Relaxed structures: Ba2ZrTiO6

A uniaxial stress strained Ba2ZrTiO6 along [001]. Positive strain is tensile. The atoms and the rest of the lattice relaxed, so that the only stress is the imposed one.

Ba2ZrTiO6 (P4/mmm), -1% uniaxial strain along [001], relaxed in r2SCAN (VASP):
{"group": "P4/mmm", "cell": {"a": 5.798, "c": 4.086}, "sites": [["Ba", "2f", 0, 0.5, 0], ["O", "1a", 0, 0, 0], ["O", "1c", 0.5, 0.5, 0], ["O", "4k", 0.2421, 0.2421, 0.5], ["Ti", "1b", 0, 0, 0.5], ["Zr", "1d", 0.5, 0.5, 0.5]]}

Ba2ZrTiO6 (P4/mmm), -1% uniaxial strain along [001], relaxed in PBE (Quantum ESPRESSO):
{"group": "P4/mmm", "cell": {"a": 5.837, "c": 4.113}, "sites": [["Ba", "2f", 0, 0.5, 0], ["O", "1a", 0, 0, 0], ["O", "1c", 0.5, 0.5, 0], ["O", "4k", 0.2423, 0.2423, 0.5], ["Ti", "1b", 0, 0, 0.5], ["Zr", "1d", 0.5, 0.5, 0.5]]}

Ba2ZrTiO6 (P4/mmm), +1% uniaxial strain along [001], relaxed in r2SCAN (VASP):
{"group": "P4/mmm", "cell": {"a": 5.771, "c": 4.168}, "sites": [["Ba", "2f", 0, 0.5, 0], ["O", "1a", 0, 0, 0], ["O", "1c", 0.5, 0.5, 0], ["O", "4k", 0.242, 0.242, 0.5], ["Ti", "1b", 0, 0, 0.5], ["Zr", "1d", 0.5, 0.5, 0.5]]}

Ba2ZrTiO6 (P4/mmm), +1% uniaxial strain along [001], relaxed in PBE (Quantum ESPRESSO):
{"group": "P4/mmm", "cell": {"a": 5.809, "c": 4.196}, "sites": [["Ba", "2f", 0, 0.5, 0], ["O", "1a", 0, 0, 0], ["O", "1c", 0.5, 0.5, 0], ["O", "4k", 0.2422, 0.2422, 0.5], ["Ti", "1b", 0, 0, 0.5], ["Zr", "1d", 0.5, 0.5, 0.5]]}

Ba2ZrTiO6 (P4/mmm), +2% uniaxial strain along [001], relaxed in r2SCAN (VASP):
{"group": "P4/mmm", "cell": {"a": 5.759, "c": 4.209}, "sites": [["Ba", "2f", 0, 0.5, 0], ["O", "1a", 0, 0, 0], ["O", "1c", 0.5, 0.5, 0], ["O", "4k", 0.2419, 0.2419, 0.5], ["Ti", "1b", 0, 0, 0.5], ["Zr", "1d", 0.5, 0.5, 0.5]]}

Ba2ZrTiO6 (P4/mmm), +2% uniaxial strain along [001], relaxed in PBE (Quantum ESPRESSO):
{"group": "P4/mmm", "cell": {"a": 5.796, "c": 4.238}, "sites": [["Ba", "2f", 0, 0.5, 0], ["O", "1a", 0, 0, 0], ["O", "1c", 0.5, 0.5, 0], ["O", "4k", 0.2422, 0.2422, 0.5], ["Ti", "1b", 0, 0, 0.5], ["Zr", "1d", 0.5, 0.5, 0.5]]}

Ba2ZrTiO6 (P4/mmm), +2% uniaxial strain along [001], other dimensions held, relaxed in r2SCAN (VASP):
{"group": "P4/mmm", "cell": {"a": 5.784, "c": 4.209}, "sites": [["Ba", "2f", 0, 0.5, 0], ["O", "1a", 0, 0, 0], ["O", "1c", 0.5, 0.5, 0], ["O", "4k", 0.242, 0.242, 0.5], ["Ti", "1b", 0, 0, 0.5], ["Zr", "1d", 0.5, 0.5, 0.5]]}

Ba2ZrTiO6 (P4/mmm), +2% uniaxial strain along [001], other dimensions held, relaxed in PBE (Quantum ESPRESSO):
{"group": "P4/mmm", "cell": {"a": 5.823, "c": 4.238}, "sites": [["Ba", "2f", 0, 0.5, 0], ["O", "1a", 0, 0, 0], ["O", "1c", 0.5, 0.5, 0], ["O", "4k", 0.2422, 0.2422, 0.5], ["Ti", "1b", 0, 0, 0.5], ["Zr", "1d", 0.5, 0.5, 0.5]]}
